Relaxed structures: Mg3Ag4In

Biaxial strain was applied to Mg3Ag4In in the (0001) plane. Positive strain is tensile. Indices refer to the conventional cell of the ordered crystal (R-3m). On the cubic axes of the simpler crystal in which Mg and In aren't told apart, (0001) is of the type {111}. The atoms and the rest of the lattice relaxed, so that the only stress is the imposed one.

Mg3Ag4In (R-3m), relaxed in r2SCAN (VASP):
{"group": "R-3m", "cell": {"a": 4.693, "c": 23.057}, "sites": [["Ag", "6c", 0, 0, 0.1268], ["Ag", "6c", 0, 0, 0.3769], ["In", "3a", 0, 0, 0], ["Mg", "3b", 0, 0, 0.5], ["Mg", "6c", 0, 0, 0.2494]]}

Mg3Ag4In (R-3m), relaxed in vdW-DF2 (SIESTA):
{"group": "R-3m", "cell": {"a": 4.862, "c": 24.13}, "sites": [["Ag", "6c", 0, 0, 0.1293], ["Ag", "6c", 0, 0, 0.3806], ["In", "3a", 0, 0, 0], ["Mg", "3b", 0, 0, 0.5], ["Mg", "6c", 0, 0, 0.2493]]}

Mg3Ag4In (R-3m), -0.5% biaxial strain in the (0001) plane, relaxed in r2SCAN (VASP):
{"group": "R-3m", "cell": {"a": 4.67, "c": 23.115}, "sites": [["Ag", "6c", 0, 0, 0.1268], ["Ag", "6c", 0, 0, 0.3771], ["In", "3a", 0, 0, 0], ["Mg", "3b", 0, 0, 0.5], ["Mg", "6c", 0, 0, 0.2494]]}

Mg3Ag4In (R-3m), -0.5% biaxial strain in the (0001) plane, relaxed in PBEsol (VASP):
{"group": "R-3m", "cell": {"a": 4.641, "c": 22.965}, "sites": [["Ag", "6c", 0, 0, 0.1266], ["Ag", "6c", 0, 0, 0.3767], ["In", "3a", 0, 0, 0], ["Mg", "3b", 0, 0, 0.5], ["Mg", "6c", 0, 0, 0.2495]]}

Mg3Ag4In (R-3m), -0.5% biaxial strain in the (0001) plane, relaxed in vdW-DF2 (SIESTA):
{"group": "R-3m", "cell": {"a": 4.84, "c": 24.195}, "sites": [["Ag", "6c", 0, 0, 0.1292], ["Ag", "6c", 0, 0, 0.3807], ["In", "3a", 0, 0, 0], ["Mg", "3b", 0, 0, 0.5], ["Mg", "6c", 0, 0, 0.2492]]}

Mg3Ag4In (R-3m), +0.5% biaxial strain in the (0001) plane, relaxed in r2SCAN (VASP):
{"group": "R-3m", "cell": {"a": 4.717, "c": 23.005}, "sites": [["Ag", "6c", 0, 0, 0.1268], ["Ag", "6c", 0, 0, 0.3768], ["In", "3a", 0, 0, 0], ["Mg", "3b", 0, 0, 0.5], ["Mg", "6c", 0, 0, 0.2494]]}

Mg3Ag4In (R-3m), +0.5% biaxial strain in the (0001) plane, relaxed in PBEsol (VASP):
{"group": "R-3m", "cell": {"a": 4.687, "c": 22.851}, "sites": [["Ag", "6c", 0, 0, 0.1266], ["Ag", "6c", 0, 0, 0.3765], ["In", "3a", 0, 0, 0], ["Mg", "3b", 0, 0, 0.5], ["Mg", "6c", 0, 0, 0.2494]]}

Mg3Ag4In (R-3m), +0.5% biaxial strain in the (0001) plane, relaxed in vdW-DF2 (SIESTA):
{"group": "R-3m", "cell": {"a": 4.888, "c": 24.022}, "sites": [["Ag", "6c", 0, 0, 0.1293], ["Ag", "6c", 0, 0, 0.3802], ["In", "3a", 0, 0, 0], ["Mg", "3b", 0, 0, 0.5], ["Mg", "6c", 0, 0, 0.2494]]}

Mg3Ag4In (R-3m), +1% biaxial strain in the (0001) plane, relaxed in r2SCAN (VASP):
{"group": "R-3m", "cell": {"a": 4.74, "c": 22.955}, "sites": [["Ag", "6c", 0, 0, 0.1268], ["Ag", "6c", 0, 0, 0.3767], ["In", "3a", 0, 0, 0], ["Mg", "3b", 0, 0, 0.5], ["Mg", "6c", 0, 0, 0.2494]]}

Mg3Ag4In (R-3m), +1% biaxial strain in the (0001) plane, relaxed in PBEsol (VASP):
{"group": "R-3m", "cell": {"a": 4.711, "c": 22.799}, "sites": [["Ag", "6c", 0, 0, 0.1266], ["Ag", "6c", 0, 0, 0.3764], ["In", "3a", 0, 0, 0], ["Mg", "3b", 0, 0, 0.5], ["Mg", "6c", 0, 0, 0.2494]]}

Mg3Ag4In (R-3m), +1% biaxial strain in the (0001) plane, relaxed in vdW-DF2 (SIESTA):
{"group": "R-3m", "cell": {"a": 4.912, "c": 23.945}, "sites": [["Ag", "6c", 0, 0, 0.1294], ["Ag", "6c", 0, 0, 0.38], ["In", "3a", 0, 0, 0], ["Mg", "3b", 0, 0, 0.5], ["Mg", "6c", 0, 0, 0.2495]]}

Mg3Ag4In (R-3m), +1% biaxial strain in the (0001) plane, other dimensions held, relaxed in r2SCAN (VASP):
{"group": "R-3m", "cell": {"a": 4.74, "c": 23.057}, "sites": [["Ag", "6c", 0, 0, 0.1268], ["Ag", "6c", 0, 0, 0.3767], ["In", "3a", 0, 0, 0], ["Mg", "3b", 0, 0, 0.5], ["Mg", "6c", 0, 0, 0.2493]]}

Mg3Ag4In (R-3m), +1% biaxial strain in the (0001) plane, other dimensions held, relaxed in PBEsol (VASP):
{"group": "R-3m", "cell": {"a": 4.711, "c": 22.905}, "sites": [["Ag", "6c", 0, 0, 0.1265], ["Ag", "6c", 0, 0, 0.3764], ["In", "3a", 0, 0, 0], ["Mg", "3b", 0, 0, 0.5], ["Mg", "6c", 0, 0, 0.2494]]}

Mg3Ag4In (R-3m), +1% biaxial strain in the (0001) plane, other dimensions held, relaxed in vdW-DF2 (SIESTA):
{"group": "R-3m", "cell": {"a": 4.912, "c": 24.14}, "sites": [["Ag", "6c", 0, 0, 0.1295], ["Ag", "6c", 0, 0, 0.3804], ["In", "3a", 0, 0, 0], ["Mg", "3b", 0, 0, 0.5], ["Mg", "6c", 0, 0, 0.2494]]}
